Relaxed structures: InSe

In InSe, one Se atom in 16 (site 1 of 2) was replaced by Al, Zn or Te. All runs used one cell of 32 atoms, in which the atoms and the lattice relaxed.

InSe (P-6m2), relaxed in rVV10:
{"group": "P-6m2", "cell": {"a": 4.129, "c": 16.622}, "sites": [["In", "2g", 0, 0, 0.0853], ["In", "2h", "1/3", "2/3", 0.4147], ["Se", "2g", 0, 0, 0.3381], ["Se", "2i", "2/3", "1/3", 0.1619]]}

InSe (P-6m2), relaxed in r2SCAN+D3(BJ)-ATM:
{"group": "P-6m2", "cell": {"a": 4.027, "c": 16.958}, "sites": [["In", "2g", 0, 0, 0.0822], ["In", "2h", "1/3", "2/3", 0.4178], ["Se", "2g", 0, 0, 0.3434], ["Se", "2i", "2/3", "1/3", 0.1566]]}

Al substituting for Se (site 1 of 2) in InSe (P-6m2), 1 in 16, spin-polarized, relaxed in r2SCAN+D3(BJ):
{"group": "P3m1", "cell": {"a": 8.112, "c": 16.334}, "sites": [["Al", "1a", 0, 0, 0.3175], ["In", "1a", 0, 0, 0.0797], ["In", "1a", 0, 0, 0.9107], ["In", "1c", "2/3", "1/3", 0.4152], ["In", "1c", "2/3", "1/3", 0.5848], ["In", "3d", 0.1607, 0.3214, 0.4065], ["In", "3d", 0.1662, 0.3323, 0.5783], ["In", "3d", 0.5008, 0.0015, 0.0936], ["In", "3d", 0.5014, 0.0029, 0.9221], ["Se", "1a", 0, 0, 0.6568], ["Se", "1b", "1/3", "2/3", 0.1663], ["Se", "1b", "1/3", "2/3", 0.8487], ["Se", "3d", 0.0038, 0.5019, 0.6572], ["Se", "3d", 0.3191, 0.1596, 0.1676], ["Se", "3d", 0.3395, 0.1698, 0.8426], ["Se", "3d", 0.5013, 0.0026, 0.3388]]}

Al substituting for Se (site 1 of 2) in InSe (P-6m2), 1 in 16, spin-polarized, relaxed in rVV10:
{"group": "P3m1", "cell": {"a": 8.292, "c": 16.37}, "sites": [["Al", "1a", 0, 0, 0.3111], ["In", "1a", 0, 0, 0.0773], ["In", "1a", 0, 0, 0.9057], ["In", "1c", "2/3", "1/3", 0.4154], ["In", "1c", "2/3", "1/3", 0.588], ["In", "3d", 0.16, 0.32, 0.407], ["In", "3d", 0.1662, 0.3323, 0.582], ["In", "3d", 0.5001, 0.0002, 0.0941], ["In", "3d", 0.5011, 0.0022, 0.9195], ["Se", "1a", 0, 0, 0.6617], ["Se", "1b", "1/3", "2/3", 0.1691], ["Se", "1b", "1/3", "2/3", 0.8444], ["Se", "3d", 0.0037, 0.5019, 0.662], ["Se", "3d", 0.3173, 0.1587, 0.1686], ["Se", "3d", 0.3409, 0.1704, 0.8385], ["Se", "3d", 0.5012, 0.0024, 0.3373]]}

Al substituting for Se (site 1 of 2) in InSe (P-6m2), 1 in 16, spin-polarized, relaxed in r2SCAN+D3(BJ)-ATM:
{"group": "P3m1", "cell": {"a": 8.122, "c": 16.408}, "sites": [["Al", "1a", 0, 0, 0.3202], ["In", "1a", 0, 0, 0.0802], ["In", "1a", 0, 0, 0.9117], ["In", "1c", "2/3", "1/3", 0.4151], ["In", "1c", "2/3", "1/3", 0.5841], ["In", "3d", 0.1618, 0.3236, 0.407], ["In", "3d", 0.1664, 0.3328, 0.5782], ["In", "3d", 0.5007, 0.0015, 0.0931], ["In", "3d", 0.5014, 0.0028, 0.9222], ["Se", "1a", 0, 0, 0.6558], ["Se", "1b", "1/3", "2/3", 0.1655], ["Se", "1b", "1/3", "2/3", 0.8492], ["Se", "3d", 0.0033, 0.5017, 0.6565], ["Se", "3d", 0.3201, 0.1601, 0.1668], ["Se", "3d", 0.339, 0.1695, 0.8434], ["Se", "3d", 0.5013, 0.0027, 0.3388]]}

Zn substituting for Se (site 1 of 2) in InSe (P-6m2), 1 in 16, relaxed in r2SCAN+D3(BJ):
{"group": "P3m1", "cell": {"a": 8.065, "c": 16.502}, "sites": [["In", "1a", 0, 0, 0.0814], ["In", "1a", 0, 0, 0.9138], ["In", "1c", "2/3", "1/3", 0.4154], ["In", "1c", "2/3", "1/3", 0.5835], ["In", "3d", 0.1617, 0.3234, 0.409], ["In", "3d", 0.1666, 0.3331, 0.579], ["In", "3d", 0.5009, 0.0018, 0.0911], ["In", "3d", 0.5012, 0.0025, 0.9217], ["Se", "1a", 0, 0, 0.6566], ["Se", "1b", "1/3", "2/3", 0.1644], ["Se", "1b", "1/3", "2/3", 0.8478], ["Se", "3d", 0.0023, 0.5011, 0.6573], ["Se", "3d", 0.323, 0.1615, 0.1661], ["Se", "3d", 0.3377, 0.1689, 0.8431], ["Se", "3d", 0.5009, 0.0017, 0.3384], ["Zn", "1a", 0, 0, 0.3199]]}

Zn substituting for Se (site 1 of 2) in InSe (P-6m2), 1 in 16, relaxed in rVV10:
{"group": "P3m1", "cell": {"a": 8.26, "c": 16.474}, "sites": [["In", "1a", 0, 0, 0.08], ["In", "1a", 0, 0, 0.9092], ["In", "1c", "2/3", "1/3", 0.4151], ["In", "1c", "2/3", "1/3", 0.5869], ["In", "3d", 0.163, 0.326, 0.4089], ["In", "3d", 0.1666, 0.3332, 0.5829], ["In", "3d", 0.5006, 0.0011, 0.0923], ["In", "3d", 0.5012, 0.0024, 0.9191], ["Se", "1a", 0, 0, 0.6615], ["Se", "1b", "1/3", "2/3", 0.1672], ["Se", "1b", "1/3", "2/3", 0.844], ["Se", "3d", 0.0021, 0.501, 0.6621], ["Se", "3d", 0.3212, 0.1606, 0.1679], ["Se", "3d", 0.3387, 0.1693, 0.8388], ["Se", "3d", 0.5012, 0.0023, 0.3359], ["Zn", "1a", 0, 0, 0.3124]]}

Zn substituting for Se (site 1 of 2) in InSe (P-6m2), 1 in 16, relaxed in r2SCAN+D3(BJ)-ATM:
{"group": "P3m1", "cell": {"a": 8.077, "c": 16.571}, "sites": [["In", "1a", 0, 0, 0.0817], ["In", "1a", 0, 0, 0.9146], ["In", "1c", "2/3", "1/3", 0.4154], ["In", "1c", "2/3", "1/3", 0.5831], ["In", "3d", 0.1626, 0.3252, 0.4093], ["In", "3d", 0.1668, 0.3335, 0.5788], ["In", "3d", 0.5009, 0.0018, 0.0907], ["In", "3d", 0.5012, 0.0024, 0.9219], ["Se", "1a", 0, 0, 0.6555], ["Se", "1b", "1/3", "2/3", 0.1637], ["Se", "1b", "1/3", "2/3", 0.8483], ["Se", "3d", 0.002, 0.501, 0.6566], ["Se", "3d", 0.3238, 0.1619, 0.1654], ["Se", "3d", 0.3373, 0.1687, 0.8438], ["Se", "3d", 0.5009, 0.0018, 0.3386], ["Zn", "1a", 0, 0, 0.3225]]}

Te substituting for Se (site 1 of 2) in InSe (P-6m2), 1 in 16, relaxed in r2SCAN+D3(BJ):
{"group": "P3m1", "cell": {"a": 8.082, "c": 16.988}, "sites": [["In", "1a", 0, 0, 0.0803], ["In", "1a", 0, 0, 0.9163], ["In", "1c", "2/3", "1/3", 0.4201], ["In", "1c", "2/3", "1/3", 0.5843], ["In", "3d", 0.0007, 0.5004, 0.916], ["In", "3d", 0.0013, 0.5007, 0.0799], ["In", "3d", 0.1675, 0.335, 0.585], ["In", "3d", 0.1695, 0.339, 0.4213], ["Se", "1a", 0, 0, 0.6575], ["Se", "1b", "1/3", "2/3", 0.1549], ["Se", "1b", "1/3", "2/3", 0.8417], ["Se", "3d", 0.0003, 0.5001, 0.3465], ["Se", "3d", 0.3332, 0.1666, 0.8426], ["Se", "3d", 0.3345, 0.1672, 0.1535], ["Se", "3d", 0.5005, 0.0009, 0.6589], ["Te", "1a", 0, 0, 0.3337]]}

Te substituting for Se (site 1 of 2) in InSe (P-6m2), 1 in 16, relaxed in rVV10:
{"group": "P3m1", "cell": {"a": 8.295, "c": 16.716}, "sites": [["In", "1a", 0, 0, 0.0826], ["In", "1a", 0, 0, 0.913], ["In", "1c", "2/3", "1/3", 0.4165], ["In", "1c", "2/3", "1/3", 0.5867], ["In", "3d", 0.0008, 0.5004, 0.9134], ["In", "3d", 0.0016, 0.5008, 0.0832], ["In", "3d", 0.1677, 0.3354, 0.5878], ["In", "3d", 0.1702, 0.3404, 0.4184], ["Se", "1a", 0, 0, 0.6617], ["Se", "1b", "1/3", "2/3", 0.1603], ["Se", "1b", "1/3", "2/3", 0.8372], ["Se", "3d", 0.0006, 0.5003, 0.3411], ["Se", "3d", 0.3337, 0.1668, 0.838], ["Se", "3d", 0.3342, 0.1671, 0.1582], ["Se", "3d", 0.5006, 0.0012, 0.6636], ["Te", "1a", 0, 0, 0.3303]]}

Te substituting for Se (site 1 of 2) in InSe (P-6m2), 1 in 16, relaxed in r2SCAN+D3(BJ)-ATM:
{"group": "P3m1", "cell": {"a": 8.091, "c": 17.064}, "sites": [["In", "1a", 0, 0, 0.0799], ["In", "1a", 0, 0, 0.9165], ["In", "1c", "2/3", "1/3", 0.4206], ["In", "1c", "2/3", "1/3", 0.5841], ["In", "3d", 0.0007, 0.5004, 0.9162], ["In", "3d", 0.0012, 0.5006, 0.0796], ["In", "3d", 0.1674, 0.3349, 0.5847], ["In", "3d", 0.1694, 0.3388, 0.4216], ["Se", "1a", 0, 0, 0.657], ["Se", "1b", "1/3", "2/3", 0.1541], ["Se", "1b", "1/3", "2/3", 0.8424], ["Se", "3d", 0.0002, 0.5001, 0.3473], ["Se", "3d", 0.3332, 0.1666, 0.8432], ["Se", "3d", 0.3344, 0.1672, 0.1528], ["Se", "3d", 0.5004, 0.0009, 0.6583], ["Te", "1a", 0, 0, 0.3343]]}
